Relaxed structures: Lu2Si2O7

In Lu2Si2O7, one Lu atom in 6 was replaced by Cd, Ba or Hf. All runs used one cell of 33 atoms, in which the atoms and the lattice relaxed.

Lu2Si2O7 (C2/m), relaxed in r2SCAN+D3(BJ):
{"group": "C2/m", "cell": {"a": 6.746, "b": 8.798, "c": 4.715, "beta": 102.02}, "sites": [["Lu", "4g", 0, 0.307, 0], ["O", "2c", 0, 0, 0.5], ["O", "4i", 0.1152, 0.5, 0.2839], ["O", "8j", 0.2369, 0.152, 0.2204], ["Si", "4i", 0.2205, 0, 0.412]]}

Cd substituting for Lu in Lu2Si2O7 (C2/m), 1 in 6, spin-polarized, relaxed in r2SCAN:
{"group": "C2", "cell": {"a": 12.754, "b": 8.899, "c": 7.375, "beta": 94.4}, "sites": [["Cd", "2b", 0, 0.3655, 0.5], ["Lu", "2b", 0, 0.9769, 0.5], ["Lu", "4c", 0.1667, 0.8588, 0.1691], ["Lu", "4c", 0.1669, 0.4749, 0.1655], ["O", "2a", 0, 0.1761, 0], ["O", "4c", 0.0056, 0.8165, 0.2732], ["O", "4c", 0.0087, 0.5151, 0.257], ["O", "4c", 0.0599, 0.162, 0.6757], ["O", "4c", 0.1117, 0.6712, 0.992], ["O", "4c", 0.1594, 0.0164, 0.3966], ["O", "4c", 0.1623, 0.6538, 0.6592], ["O", "4c", 0.1685, 0.317, 0.3863], ["O", "4c", 0.172, 0.0191, 0.9452], ["O", "4c", 0.1741, 0.3199, 0.9359], ["O", "4c", 0.2266, 0.6663, 0.3382], ["Si", "4c", 0.0622, 0.665, 0.7821], ["Si", "4c", 0.105, 0.1696, 0.8875], ["Si", "4c", 0.2308, 0.1654, 0.4472]]}

Cd substituting for Lu in Lu2Si2O7 (C2/m), 1 in 6, spin-polarized, relaxed in PBEsol:
{"group": "C2", "cell": {"a": 12.755, "b": 8.88, "c": 7.363, "beta": 94.11}, "sites": [["Cd", "2b", 0, 0.3643, 0.5], ["Lu", "2b", 0, 0.9774, 0.5], ["Lu", "4c", 0.1666, 0.859, 0.1689], ["Lu", "4c", 0.167, 0.4746, 0.1657], ["O", "2a", 0, 0.176, 0], ["O", "4c", 0.0061, 0.8179, 0.2727], ["O", "4c", 0.0088, 0.5137, 0.258], ["O", "4c", 0.0607, 0.1621, 0.6728], ["O", "4c", 0.1107, 0.6704, 0.9945], ["O", "4c", 0.1592, 0.0151, 0.3966], ["O", "4c", 0.163, 0.6551, 0.6608], ["O", "4c", 0.1678, 0.3185, 0.3876], ["O", "4c", 0.1725, 0.0176, 0.9439], ["O", "4c", 0.1748, 0.3206, 0.936], ["O", "4c", 0.2259, 0.6663, 0.3363], ["Si", "4c", 0.0615, 0.6651, 0.7829], ["Si", "4c", 0.1052, 0.1695, 0.8857], ["Si", "4c", 0.2301, 0.1655, 0.4488]]}

Cd substituting for Lu in Lu2Si2O7 (C2/m), 1 in 6, spin-polarized, relaxed in r2SCAN+D3(BJ):
{"group": "C2", "cell": {"a": 12.713, "b": 8.869, "c": 7.364, "beta": 94.45}, "sites": [["Cd", "2b", 0, 0.3664, 0.5], ["Lu", "2b", 0, 0.9761, 0.5], ["Lu", "4c", 0.1667, 0.8592, 0.169], ["Lu", "4c", 0.1667, 0.4747, 0.1653], ["O", "2a", 0, 0.176, 0], ["O", "4c", 0.0055, 0.8167, 0.2726], ["O", "4c", 0.0085, 0.5144, 0.2562], ["O", "4c", 0.0595, 0.162, 0.6754], ["O", "4c", 0.1121, 0.6713, 0.9924], ["O", "4c", 0.1592, 0.0161, 0.3972], ["O", "4c", 0.1622, 0.6537, 0.6588], ["O", "4c", 0.1684, 0.3176, 0.3871], ["O", "4c", 0.172, 0.0186, 0.9446], ["O", "4c", 0.174, 0.3203, 0.9355], ["O", "4c", 0.2268, 0.6663, 0.3374], ["Si", "4c", 0.0623, 0.6648, 0.7826], ["Si", "4c", 0.1051, 0.1696, 0.887], ["Si", "4c", 0.2308, 0.1655, 0.4479]]}

Ba substituting for Lu in Lu2Si2O7 (C2/m), 1 in 6, spin-polarized, relaxed in r2SCAN:
{"group": "C2", "cell": {"a": 12.712, "b": 9.03, "c": 7.526, "beta": 95.51}, "sites": [["Ba", "2b", 0, 0.3831, 0.5], ["Lu", "2b", 0, 0.9755, 0.5], ["Lu", "4c", 0.1683, 0.8591, 0.1786], ["Lu", "4c", 0.1738, 0.4777, 0.1495], ["O", "2a", 0, 0.1866, 0], ["O", "4c", 0.0057, 0.8158, 0.2765], ["O", "4c", 0.0173, 0.5251, 0.2135], ["O", "4c", 0.0603, 0.1445, 0.6857], ["O", "4c", 0.1232, 0.6866, 0.9847], ["O", "4c", 0.1462, 0.6232, 0.6466], ["O", "4c", 0.1605, 0.021, 0.3946], ["O", "4c", 0.1716, 0.3229, 0.9206], ["O", "4c", 0.1728, 0.0263, 0.966], ["O", "4c", 0.1917, 0.3129, 0.3591], ["O", "4c", 0.2245, 0.6659, 0.3443], ["Si", "4c", 0.0602, 0.6672, 0.7895], ["Si", "4c", 0.1043, 0.1694, 0.8924], ["Si", "4c", 0.2418, 0.16, 0.4401]]}

Ba substituting for Lu in Lu2Si2O7 (C2/m), 1 in 6, spin-polarized, relaxed in PBEsol:
{"group": "C2", "cell": {"a": 12.714, "b": 8.997, "c": 7.516, "beta": 95.29}, "sites": [["Ba", "2b", 0, 0.3833, 0.5], ["Lu", "2b", 0, 0.9767, 0.5], ["Lu", "4c", 0.1681, 0.8595, 0.1784], ["Lu", "4c", 0.1743, 0.4769, 0.1505], ["O", "2a", 0, 0.1873, 0], ["O", "4c", 0.0062, 0.8171, 0.2759], ["O", "4c", 0.0176, 0.5231, 0.2144], ["O", "4c", 0.0606, 0.1465, 0.6821], ["O", "4c", 0.1225, 0.6854, 0.9867], ["O", "4c", 0.1463, 0.6232, 0.6463], ["O", "4c", 0.1603, 0.0194, 0.3955], ["O", "4c", 0.1726, 0.3237, 0.9213], ["O", "4c", 0.1727, 0.0248, 0.9639], ["O", "4c", 0.1903, 0.3139, 0.361], ["O", "4c", 0.2241, 0.6658, 0.3419], ["Si", "4c", 0.0596, 0.6673, 0.7899], ["Si", "4c", 0.1041, 0.1696, 0.89], ["Si", "4c", 0.2412, 0.1599, 0.4419]]}

Ba substituting for Lu in Lu2Si2O7 (C2/m), 1 in 6, spin-polarized, relaxed in r2SCAN+D3(BJ):
{"group": "C2", "cell": {"a": 12.672, "b": 9.004, "c": 7.51, "beta": 95.55}, "sites": [["Ba", "2b", 0, 0.3833, 0.5], ["Lu", "2b", 0, 0.9748, 0.5], ["Lu", "4c", 0.1682, 0.8595, 0.1787], ["Lu", "4c", 0.1739, 0.4775, 0.1493], ["O", "2a", 0, 0.1878, 0], ["O", "4c", 0.0055, 0.8157, 0.2763], ["O", "4c", 0.0171, 0.5243, 0.2128], ["O", "4c", 0.0602, 0.1445, 0.6852], ["O", "4c", 0.1238, 0.6867, 0.9846], ["O", "4c", 0.146, 0.6223, 0.6457], ["O", "4c", 0.1602, 0.0206, 0.3954], ["O", "4c", 0.1715, 0.3239, 0.9195], ["O", "4c", 0.1726, 0.0266, 0.9663], ["O", "4c", 0.1918, 0.313, 0.3592], ["O", "4c", 0.2248, 0.6659, 0.3435], ["Si", "4c", 0.0604, 0.6667, 0.7895], ["Si", "4c", 0.1043, 0.17, 0.8921], ["Si", "4c", 0.2417, 0.1598, 0.4406]]}

Hf substituting for Lu in Lu2Si2O7 (C2/m), 1 in 6, spin-polarized, relaxed in r2SCAN:
{"group": "C2", "cell": {"a": 12.631, "b": 8.891, "c": 7.35, "beta": 95.78}, "sites": [["Hf", "2b", 0, 0.3619, 0.5], ["Lu", "2b", 0, 0.9736, 0.5], ["Lu", "4c", 0.1672, 0.8577, 0.1654], ["Lu", "4c", 0.169, 0.474, 0.1687], ["O", "2a", 0, 0.1667, 0], ["O", "4c", 0.0067, 0.8183, 0.2679], ["O", "4c", 0.0084, 0.5201, 0.2862], ["O", "4c", 0.0527, 0.1674, 0.6696], ["O", "4c", 0.1092, 0.6609, 0.9937], ["O", "4c", 0.1524, 0.3105, 0.3861], ["O", "4c", 0.1632, 0.0109, 0.3984], ["O", "4c", 0.1686, 0.6778, 0.6681], ["O", "4c", 0.1711, 0.0149, 0.9333], ["O", "4c", 0.1724, 0.3168, 0.9391], ["O", "4c", 0.2255, 0.6682, 0.3394], ["Si", "4c", 0.0639, 0.6676, 0.7794], ["Si", "4c", 0.1021, 0.1673, 0.8824], ["Si", "4c", 0.2281, 0.1664, 0.447]]}

Hf substituting for Lu in Lu2Si2O7 (C2/m), 1 in 6, spin-polarized, relaxed in PBEsol:
{"group": "C2", "cell": {"a": 12.629, "b": 8.872, "c": 7.339, "beta": 95.55}, "sites": [["Hf", "2b", 0, 0.3611, 0.5], ["Lu", "2b", 0, 0.9731, 0.5], ["Lu", "4c", 0.1671, 0.8579, 0.1652], ["Lu", "4c", 0.1691, 0.4736, 0.1691], ["O", "2a", 0, 0.1666, 0], ["O", "4c", 0.0074, 0.8185, 0.2683], ["O", "4c", 0.0077, 0.5181, 0.287], ["O", "4c", 0.0534, 0.1689, 0.6676], ["O", "4c", 0.1087, 0.6602, 0.9958], ["O", "4c", 0.1511, 0.3121, 0.3887], ["O", "4c", 0.162, 0.0103, 0.3983], ["O", "4c", 0.1697, 0.6802, 0.6694], ["O", "4c", 0.1715, 0.0133, 0.9324], ["O", "4c", 0.1734, 0.3176, 0.9398], ["O", "4c", 0.2258, 0.6679, 0.3375], ["Si", "4c", 0.0639, 0.6673, 0.7801], ["Si", "4c", 0.1029, 0.1674, 0.8819], ["Si", "4c", 0.2272, 0.1665, 0.448]]}

Hf substituting for Lu in Lu2Si2O7 (C2/m), 1 in 6, spin-polarized, relaxed in r2SCAN+D3(BJ):
{"group": "C2", "cell": {"a": 12.595, "b": 8.863, "c": 7.339, "beta": 95.82}, "sites": [["Hf", "2b", 0, 0.3622, 0.5], ["Lu", "2b", 0, 0.973, 0.5], ["Lu", "4c", 0.1673, 0.8581, 0.1653], ["Lu", "4c", 0.169, 0.4736, 0.1688], ["O", "2a", 0, 0.1666, 0], ["O", "4c", 0.0067, 0.8189, 0.2671], ["O", "4c", 0.0084, 0.52, 0.2857], ["O", "4c", 0.0525, 0.1673, 0.6692], ["O", "4c", 0.1093, 0.661, 0.9942], ["O", "4c", 0.1523, 0.3105, 0.3863], ["O", "4c", 0.1634, 0.0103, 0.3992], ["O", "4c", 0.1686, 0.6781, 0.6683], ["O", "4c", 0.1711, 0.0145, 0.9328], ["O", "4c", 0.1724, 0.3172, 0.9386], ["O", "4c", 0.2254, 0.6683, 0.339], ["Si", "4c", 0.0639, 0.6677, 0.7799], ["Si", "4c", 0.1021, 0.1673, 0.8819], ["Si", "4c", 0.2281, 0.1663, 0.4474]]}
